Orthorhombic BaCdSn2 from first principles

This crystal was modelled from CaCdSn2 (Amm2; itself made from CaSn by substitution) by replacing Ca by Ba.

VASP relaxed the cell in PBEsol, with PBE PAW potentials (Cd, Sn_d, Ba_sv), a 450 eV cutoff, Gaussian smearing of 0.1 eV. That geometry also served for LAK (VASP). A copy was also relaxed with the machine-learned potential PET-MAD-S 1.6.

Computing times, on virtual CPUs of a shared server
Method | k-points | One run
PBEsol (VASP) | 8×8×8 | 2.8 min on 1 CPU
LAK (VASP) | 8×8×8 | 9.3 min on 1 CPU
PET-MAD-S 1.6 | n/a | 1 s on 1 CPU
One run is the wall time to compute the 4-atom cell from scratch, at fixed geometry with those k-points, plus any analysis of its bands, orbitals and charges, which differs between methods.

The cell's proportions changed by 23% as it relaxed. A machine-learned potential finds that this structure, once disturbed, distorts and gains at least 74 meV per atom. The density of states is a broadened average over interpolated bands, and can be 20% or more from the value at the Fermi level itself. The Fermi velocity is from interpolated bands, which at times puts it 10 to 20% too low.

Property | Method and value
Formation energy (eV/atom) | PBEsol gives −0.290, PET-MAD-S 1.6 gives −0.344
Volume per atom (Å³) | PBEsol gives 33.09, PET-MAD-S 1.6 gives 34.43
Density of states at E_F (states/eV per atom) | PBEsol gives 0.44, LAK gives 0.40
Mean Fermi velocity (10⁵ m/s) | PBEsol gives 6.0, LAK gives 6.5

It has no band gap in PBEsol.

At 0 K, PET-MAD-S 1.6 finds almost no stiffness against one strain.

The crystal is orthorhombic (Amm2). Its primitive cell in POSCAR format:
BaCdSn2
1.0
4.4177 0 0
0 2.2479 6.6638
0 -2.2479 6.6638
Ba Cd Sn
1 1 2
Direct
0 0.1523 0.1523
0.5 0.89 0.89
0.5 0.5521 0.5521
0 0.4056 0.4056